Relaxed structures: Ge2BiSbTe5

In Ge2BiSbTe5, a fraction x of the Te atoms was replaced by Se. Every composition used one cell of 9 atoms with 5 of these sites, and the atoms and the lattice relaxed.

Ge2BiSbTe2Se3 (Cm), unstable to distortion according to a learned potential, relaxed in PBEsol (GPAW):
{"group": "Cm", "cell": {"a": 13.064, "b": 5.762, "c": 9.303, "beta": 134.19}, "sites": [["Bi", "2a", 0.0957, 0, 0.7904], ["Ge", "2a", 0.2204, 0.5, 0.6455], ["Ge", "2a", 0.4917, 0, 0.0102], ["Sb", "2a", 0.3933, 0.5, 0.201], ["Se", "2a", 0.1152, 0.5, 0.8108], ["Se", "2a", 0.4054, 0, 0.1866], ["Se", "2a", 0.4823, 0.5, 0.9785], ["Te", "2a", 0.209, 0, 0.5917], ["Te", "2a", 0.2868, 0.5, 0.3851]]}

Ge2BiSbTeSe4 (Cm), unstable to distortion according to a learned potential, relaxed in PBEsol (GPAW):
{"group": "Cm", "cell": {"a": 12.724, "b": 5.766, "c": 9.1, "beta": 134.27}, "sites": [["Bi", "2a", 0.3085, 0, 0.2166], ["Ge", "2a", 0.0795, 0, 0.3577], ["Ge", "2a", 0.4768, 0, 0.972], ["Sb", "2a", 0.1826, 0.5, 0.7939], ["Se", "2a", 0.2118, 0, 0.8119], ["Se", "2a", 0.3109, 0.5, 0.2082], ["Se", "2a", 0.4055, 0, 0.618], ["Se", "2a", 0.498, 0.5, 0.0091], ["Te", "2a", 0.1263, 0.5, 0.4126]]}
